Relaxed structures: Zr4AuIn3

In Zr4AuIn3, one Zr atom in 16 (next to 8 In and 4 Zr) was replaced by Na, Hf or Ta. All runs used one cell of 32 atoms, in which the atoms and the lattice relaxed.

Zr4AuIn3 (P4/mmm), relaxed in HSE06:
{"group": "P4/mmm", "cell": {"a": 3.135, "c": 17.284}, "sites": [["Au", "1c", 0.5, 0.5, 0], ["In", "1d", 0.5, 0.5, 0.5], ["In", "2h", 0.5, 0.5, 0.2424], ["Zr", "2g", 0, 0, 0.1137], ["Zr", "2g", 0, 0, 0.371]]}

Na substituting for Zr (next to 8 In and 4 Zr) in Zr4AuIn3 (P4/mmm), 1 in 16, relaxed in r2SCAN:
{"group": "I4mm", "cell": {"a": 6.306, "c": 34.406}, "sites": [["Au", "8c", 0.25, 0.25, 0.5], ["In", "8c", 0.2498, 0.2498, 0.2498], ["In", "8c", 0.25, 0.25, 0.3788], ["In", "8c", 0.25, 0.25, 0.6213], ["Na", "2a", 0, 0, 0.1855], ["Zr", "2a", 0, 0, 0.056], ["Zr", "2a", 0, 0, 0.3156], ["Zr", "2a", 0, 0, 0.4429], ["Zr", "2a", 0, 0, 0.5562], ["Zr", "2a", 0, 0, 0.6849], ["Zr", "2a", 0, 0, 0.8152], ["Zr", "2a", 0, 0, 0.9428], ["Zr", "4b", 0, 0.5, 0.0579], ["Zr", "4b", 0, 0.5, 0.1855], ["Zr", "4b", 0, 0.5, 0.3137], ["Zr", "4b", 0, 0.5, 0.4436]]}

Na substituting for Zr (next to 8 In and 4 Zr) in Zr4AuIn3 (P4/mmm), 1 in 16, relaxed in PBEsol:
{"group": "I4mm", "cell": {"a": 6.248, "c": 33.996}, "sites": [["Au", "8c", 0.2499, 0.2499, 0.4999], ["In", "8c", 0.2499, 0.2499, 0.3787], ["In", "8c", 0.2499, 0.2499, 0.25], ["In", "8c", 0.2499, 0.2499, 0.1213], ["Na", "2a", 0, 0, 0.1856], ["Zr", "2a", 0, 0, 0.056], ["Zr", "2a", 0, 0, 0.3155], ["Zr", "2a", 0, 0, 0.4428], ["Zr", "2a", 0, 0, 0.5561], ["Zr", "2a", 0, 0, 0.6851], ["Zr", "2a", 0, 0, 0.8152], ["Zr", "2a", 0, 0, 0.9427], ["Zr", "4b", 0, 0.5, 0.0578], ["Zr", "4b", 0, 0.5, 0.1856], ["Zr", "4b", 0, 0.5, 0.3138], ["Zr", "4b", 0, 0.5, 0.4435]]}

Na substituting for Zr (next to 8 In and 4 Zr) in Zr4AuIn3 (P4/mmm), 1 in 16, relaxed in HSE06:
{"group": "I4mm", "cell": {"a": 6.291, "c": 34.434}, "sites": [["Au", "8c", 0.25, 0.25, 0.4999], ["In", "8c", 0.2498, 0.2498, 0.2499], ["In", "8c", 0.2499, 0.2499, 0.6212], ["In", "8c", 0.25, 0.25, 0.8788], ["Na", "2a", 0, 0, 0.1855], ["Zr", "2a", 0, 0, 0.0559], ["Zr", "2a", 0, 0, 0.3157], ["Zr", "2a", 0, 0, 0.4428], ["Zr", "2a", 0, 0, 0.5561], ["Zr", "2a", 0, 0, 0.6849], ["Zr", "2a", 0, 0, 0.8152], ["Zr", "2a", 0, 0, 0.9428], ["Zr", "4b", 0, 0.5, 0.0581], ["Zr", "4b", 0, 0.5, 0.1855], ["Zr", "4b", 0, 0.5, 0.3136], ["Zr", "4b", 0, 0.5, 0.4437]]}

Hf substituting for Zr (next to 8 In and 4 Zr) in Zr4AuIn3 (P4/mmm), 1 in 16, relaxed in r2SCAN:
{"group": "I4mm", "cell": {"a": 6.277, "c": 34.571}, "sites": [["Au", "8c", 0.2496, 0.2496, 0.5], ["Hf", "2a", 0, 0, 0.1855], ["In", "8c", 0.2492, 0.2492, 0.1214], ["In", "8c", 0.2493, 0.2493, 0.2498], ["In", "8c", 0.2498, 0.2498, 0.8787], ["Zr", "2a", 0, 0, 0.0567], ["Zr", "2a", 0, 0, 0.3146], ["Zr", "2a", 0, 0, 0.4431], ["Zr", "2a", 0, 0, 0.557], ["Zr", "2a", 0, 0, 0.6855], ["Zr", "2a", 0, 0, 0.8143], ["Zr", "2a", 0, 0, 0.9432], ["Zr", "4b", 0, 0.5, 0.057], ["Zr", "4b", 0, 0.5, 0.1855], ["Zr", "4b", 0, 0.5, 0.3144], ["Zr", "4b", 0, 0.5, 0.4432]]}

Hf substituting for Zr (next to 8 In and 4 Zr) in Zr4AuIn3 (P4/mmm), 1 in 16, relaxed in PBEsol:
{"group": "I4mm", "cell": {"a": 6.22, "c": 34.138}, "sites": [["Au", "8c", 0.2497, 0.2497, 0.5], ["Hf", "2a", 0, 0, 0.1856], ["In", "8c", 0.2494, 0.2494, 0.1215], ["In", "8c", 0.2495, 0.2495, 0.2499], ["In", "8c", 0.2498, 0.2498, 0.8786], ["Zr", "2a", 0, 0, 0.0568], ["Zr", "2a", 0, 0, 0.3145], ["Zr", "2a", 0, 0, 0.443], ["Zr", "2a", 0, 0, 0.557], ["Zr", "2a", 0, 0, 0.6856], ["Zr", "2a", 0, 0, 0.8143], ["Zr", "2a", 0, 0, 0.9431], ["Zr", "4b", 0, 0.5, 0.057], ["Zr", "4b", 0, 0.5, 0.1856], ["Zr", "4b", 0, 0.5, 0.3143], ["Zr", "4b", 0, 0.5, 0.4431]]}

Hf substituting for Zr (next to 8 In and 4 Zr) in Zr4AuIn3 (P4/mmm), 1 in 16, relaxed in HSE06:
{"group": "I4mm", "cell": {"a": 6.265, "c": 34.586}, "sites": [["Au", "8c", 0.2498, 0.2498, 0.5], ["Hf", "2a", 0, 0, 0.1855], ["In", "8c", 0.2495, 0.2495, 0.1213], ["In", "8c", 0.2496, 0.2496, 0.2499], ["In", "8c", 0.2498, 0.2498, 0.8788], ["Zr", "2a", 0, 0, 0.0567], ["Zr", "2a", 0, 0, 0.3146], ["Zr", "2a", 0, 0, 0.4431], ["Zr", "2a", 0, 0, 0.5569], ["Zr", "2a", 0, 0, 0.6855], ["Zr", "2a", 0, 0, 0.8144], ["Zr", "2a", 0, 0, 0.9432], ["Zr", "4b", 0, 0.5, 0.0569], ["Zr", "4b", 0, 0.5, 0.1855], ["Zr", "4b", 0, 0.5, 0.3145], ["Zr", "4b", 0, 0.5, 0.4431]]}

Ta substituting for Zr (next to 8 In and 4 Zr) in Zr4AuIn3 (P4/mmm), 1 in 16, relaxed in r2SCAN:
{"group": "I4mm", "cell": {"a": 6.251, "c": 34.606}, "sites": [["Au", "8c", 0.2485, 0.2485, 0.5003], ["In", "8c", 0.2463, 0.2463, 0.2491], ["In", "8c", 0.2464, 0.2464, 0.1221], ["In", "8c", 0.2488, 0.2488, 0.8785], ["Ta", "2a", 0, 0, 0.1853], ["Zr", "2a", 0, 0, 0.0568], ["Zr", "2a", 0, 0, 0.3147], ["Zr", "2a", 0, 0, 0.443], ["Zr", "2a", 0, 0, 0.5584], ["Zr", "2a", 0, 0, 0.6854], ["Zr", "2a", 0, 0, 0.8132], ["Zr", "2a", 0, 0, 0.9436], ["Zr", "4b", 0, 0.5, 0.0573], ["Zr", "4b", 0, 0.5, 0.1854], ["Zr", "4b", 0, 0.5, 0.314], ["Zr", "4b", 0, 0.5, 0.4431]]}

Ta substituting for Zr (next to 8 In and 4 Zr) in Zr4AuIn3 (P4/mmm), 1 in 16, relaxed in PBEsol:
{"group": "I4mm", "cell": {"a": 6.195, "c": 34.188}, "sites": [["Au", "8c", 0.2484, 0.2484, 0.5003], ["In", "8c", 0.2464, 0.2464, 0.2492], ["In", "8c", 0.2466, 0.2466, 0.1221], ["In", "8c", 0.2487, 0.2487, 0.8784], ["Ta", "2a", 0, 0, 0.1853], ["Zr", "2a", 0, 0, 0.0568], ["Zr", "2a", 0, 0, 0.3148], ["Zr", "2a", 0, 0, 0.4429], ["Zr", "2a", 0, 0, 0.5584], ["Zr", "2a", 0, 0, 0.6854], ["Zr", "2a", 0, 0, 0.8132], ["Zr", "2a", 0, 0, 0.9436], ["Zr", "4b", 0, 0.5, 0.0573], ["Zr", "4b", 0, 0.5, 0.1855], ["Zr", "4b", 0, 0.5, 0.3141], ["Zr", "4b", 0, 0.5, 0.4431]]}

Ta substituting for Zr (next to 8 In and 4 Zr) in Zr4AuIn3 (P4/mmm), 1 in 16, relaxed in HSE06:
{"group": "I4mm", "cell": {"a": 6.238, "c": 34.61}, "sites": [["Au", "8c", 0.2488, 0.2488, 0.5002], ["In", "8c", 0.2466, 0.2466, 0.2491], ["In", "8c", 0.2467, 0.2467, 0.122], ["In", "8c", 0.2489, 0.2489, 0.8785], ["Ta", "2a", 0, 0, 0.1853], ["Zr", "2a", 0, 0, 0.0571], ["Zr", "2a", 0, 0, 0.3147], ["Zr", "2a", 0, 0, 0.4431], ["Zr", "2a", 0, 0, 0.5584], ["Zr", "2a", 0, 0, 0.6854], ["Zr", "2a", 0, 0, 0.8132], ["Zr", "2a", 0, 0, 0.9436], ["Zr", "4b", 0, 0.5, 0.0573], ["Zr", "4b", 0, 0.5, 0.1854], ["Zr", "4b", 0, 0.5, 0.3141], ["Zr", "4b", 0, 0.5, 0.4431]]}
